Relaxed structures: CoPt2Ni

One point defect at a time was put into CoPt2Ni: Co vacancy; Pt-on-Ni antisite; Pt vacancy (next to 4 Co, 2 Ni and 6 Pt). The perfect cell has 32 atoms. Its lattice was held, and the atoms relaxed.

CoPt2Ni (Pmm2), spin-polarized, relaxed in r2SCAN:
{"group": "Pmm2", "cell": {"a": 2.668, "b": 3.731, "c": 5.338}, "sites": [["Co", "1a", 0, 0, 0.0006], ["Ni", "1d", 0.5, 0.5, 0.7619], ["Pt", "1a", 0, 0, 0.5275], ["Pt", "1d", 0.5, 0.5, 0.2359]]}

CoPt2Ni (Pmm2), spin-polarized, relaxed in PBEsol:
{"group": "Pmm2", "cell": {"a": 2.66, "b": 3.683, "c": 5.297}, "sites": [["Co", "1a", 0, 0, 0.0006], ["Ni", "1d", 0.5, 0.5, 0.7632], ["Pt", "1a", 0, 0, 0.5258], ["Pt", "1d", 0.5, 0.5, 0.2361]]}

A neutral Co vacancy in CoPt2Ni (Pmm2), 32-atom cell, spin-polarized, relaxed in r2SCAN:
{"group": "Fmm2", "cell": {"a": 10.671, "b": 14.922, "c": 10.676}, "sites": [["Co", "4a", 0, 0, 0.5023], ["Co", "8b", 0.25, 0.25, 0.0013], ["Co", "8c", 0, 0.2492, 0.0012], ["Co", "8d", 0.2466, 0, 0.5004], ["Ni", "16e", 0.1254, 0.1263, 0.8781], ["Ni", "16e", 0.126, 0.1251, 0.3808], ["Pt", "4a", 0, 0, 0.262], ["Pt", "4a", 0, 0, 0.7749], ["Pt", "8b", 0.25, 0.25, 0.2635], ["Pt", "8c", 0, 0.2473, 0.2633], ["Pt", "8d", 0.2495, 0, 0.7642], ["Pt", "16e", 0.1246, 0.1227, 0.1151], ["Pt", "16e", 0.1247, 0.1251, 0.6201]]}

A neutral Co vacancy in CoPt2Ni (Pmm2), 32-atom cell, spin-polarized, relaxed in PBEsol:
{"group": "Fmm2", "cell": {"a": 10.641, "b": 14.733, "c": 10.593}, "sites": [["Co", "4a", 0, 0, 0.4995], ["Co", "8b", 0.25, 0.25, 0.4994], ["Co", "8c", 0, 0.2485, 0.9993], ["Co", "8d", 0.247, 0, 0.5], ["Ni", "16e", 0.1255, 0.1259, 0.1188], ["Ni", "16e", 0.1264, 0.1257, 0.6184], ["Pt", "4a", 0, 0, 0.2298], ["Pt", "4a", 0, 0, 0.737], ["Pt", "8b", 0.25, 0.25, 0.2381], ["Pt", "8c", 0, 0.2488, 0.7379], ["Pt", "8d", 0.2495, 0, 0.2369], ["Pt", "16e", 0.1241, 0.1227, 0.8837], ["Pt", "16e", 0.1249, 0.1249, 0.3809]]}

A neutral Pt-on-Ni antisite in CoPt2Ni (Pmm2), 32-atom cell, spin-polarized, relaxed in r2SCAN:
{"group": "Fmm2", "cell": {"a": 10.671, "b": 14.922, "c": 10.676}, "sites": [["Co", "16e", 0.1254, 0.1246, 0.5006], ["Co", "16e", 0.1269, 0.1254, 0.0006], ["Ni", "4a", 0, 0, 0.3806], ["Ni", "8b", 0.25, 0.25, 0.3812], ["Ni", "8c", 0, 0.2497, 0.881], ["Ni", "8d", 0.2486, 0, 0.3807], ["Pt", "4a", 0, 0, 0.1286], ["Pt", "4a", 0, 0, 0.6167], ["Pt", "4a", 0, 0, 0.8838], ["Pt", "8b", 0.25, 0.25, 0.1168], ["Pt", "8c", 0, 0.249, 0.1161], ["Pt", "8d", 0.2499, 0, 0.6186], ["Pt", "16e", 0.1249, 0.1259, 0.2649], ["Pt", "16e", 0.1265, 0.1282, 0.7601]]}

A neutral Pt-on-Ni antisite in CoPt2Ni (Pmm2), 32-atom cell, spin-polarized, relaxed in PBEsol:
{"group": "Fmm2", "cell": {"a": 10.641, "b": 14.733, "c": 10.593}, "sites": [["Co", "16e", 0.1254, 0.1247, 0.7496], ["Co", "16e", 0.1271, 0.1257, 0.2492], ["Ni", "4a", 0, 0, 0.8683], ["Ni", "8b", 0.25, 0.25, 0.3678], ["Ni", "8c", 0, 0.2499, 0.8682], ["Ni", "8d", 0.2485, 0, 0.8691], ["Pt", "4a", 0, 0, 0.1224], ["Pt", "4a", 0, 0, 0.3662], ["Pt", "4a", 0, 0, 0.6327], ["Pt", "8b", 0.25, 0.25, 0.1328], ["Pt", "8c", 0, 0.249, 0.1335], ["Pt", "8d", 0.2499, 0, 0.6316], ["Pt", "16e", 0.1249, 0.1258, 0.9862], ["Pt", "16e", 0.1265, 0.1281, 0.4903]]}

A neutral Pt vacancy (next to 4 Co, 2 Ni and 6 Pt) in CoPt2Ni (Pmm2), 32-atom cell, spin-polarized, relaxed in r2SCAN:
{"group": "Fmm2", "cell": {"a": 10.671, "b": 14.922, "c": 10.676}, "sites": [["Co", "16e", 0.1234, 0.1224, 0.5032], ["Co", "16e", 0.1246, 0.1259, 0.9986], ["Ni", "4a", 0, 0, 0.3932], ["Ni", "4a", 0, 0, 0.8798], ["Ni", "8b", 0.25, 0.25, 0.3787], ["Ni", "8c", 0, 0.25, 0.38], ["Ni", "8d", 0.2477, 0, 0.8812], ["Pt", "4a", 0, 0, 0.1156], ["Pt", "8b", 0.25, 0.25, 0.1178], ["Pt", "8c", 0, 0.2499, 0.619], ["Pt", "8d", 0.246, 0, 0.6179], ["Pt", "16e", 0.123, 0.1225, 0.7599], ["Pt", "16e", 0.1255, 0.1232, 0.2651]]}

A neutral Pt vacancy (next to 4 Co, 2 Ni and 6 Pt) in CoPt2Ni (Pmm2), 32-atom cell, spin-polarized, relaxed in PBEsol:
{"group": "Fmm2", "cell": {"a": 10.641, "b": 14.733, "c": 10.593}, "sites": [["Co", "16e", 0.1223, 0.1237, 0.7483], ["Co", "16e", 0.1241, 0.1255, 0.2508], ["Ni", "4a", 0, 0, 0.3669], ["Ni", "4a", 0, 0, 0.8572], ["Ni", "8b", 0.25, 0.25, 0.3684], ["Ni", "8c", 0, 0.2486, 0.3698], ["Ni", "8d", 0.2495, 0, 0.3678], ["Pt", "4a", 0, 0, 0.132], ["Pt", "8b", 0.25, 0.25, 0.1311], ["Pt", "8c", 0, 0.249, 0.6312], ["Pt", "8d", 0.2458, 0, 0.6329], ["Pt", "16e", 0.1228, 0.1211, 0.4913], ["Pt", "16e", 0.1253, 0.1241, 0.9862]]}
